Computed properties of Hf2Co3Fe (R-3m)

Hf2Co3Fe was modelled from Hf2Mn3Fe (R-3m) by replacing Mn by Co.

How was it computed?
We optimised the atoms and lattice with plane-wave PBEsol in VASP, keeping the symmetry. For comparison we relaxed it with the machine-learned potential SevenNet-l3i5.

Computing times, on virtual CPUs of a shared Intel Xeon server
Method | k-points | One run
PBEsol (VASP) | 10×10×10 | not given
SevenNet-l3i5 | n/a | 1 s on 1 CPU
PBEsol+DMFT (w2dynamics) | 10×10×10 | 11 min on 8 CPUs
One run is the wall time to compute the 6-atom cell from scratch, at fixed geometry with those k-points, plus any analysis of its bands, orbitals and charges, which differs between methods. DMFT's k-points and times are for primitive cells, which can have fewer atoms, and one run covers its bands and all the iterations of its loop.

The density of states is a broadened average over interpolated bands, and can be 20% or more from the value at the Fermi level itself. The spins were started parallel, and another order may lie lower.

What does the calculation predict?
Property | Method and value
Formation energy (eV/atom) | PBEsol gives −0.405, SevenNet-l3i5 gives −0.417
Spin moment per atom (μB) | PBEsol gives 0.51
Volume per atom (Å³) | PBEsol gives 13.10, SevenNet-l3i5 gives 13.78
Bulk modulus (GPa) | SevenNet-l3i5 gives 175
Density of states at E_F (states/eV per atom) | PBEsol gives 1.08

It has no band gap in PBEsol. Dynamical mean-field theory (PBEsol+DMFT in w2dynamics; U = 7.3 eV and J = 0.88 eV on Co d; U = 6.6 eV and J = 0.82 eV on Fe d) describes the paramagnet at 600 K. Such results depend on U and J. The paramagnet is a metal whose quasiparticles are damped, so its mass enhancement is rough. It has a mass enhancement of 1.8 and unscreened d moments of up to 1.1 μB.

What is known of its stability?
At 0 K, SevenNet-l3i5 finds no imaginary vibration in a supercell of 48 atoms.

Where are the atoms?
Trigonal, R-3m (No. 166, hexagonal axes), with a = 4.859 Å, c = 11.531 Å
Co 9d (0, 1/2, 1/2)
Fe 3a (0, 0, 0)
Hf 6c (0, 0, 0.3735)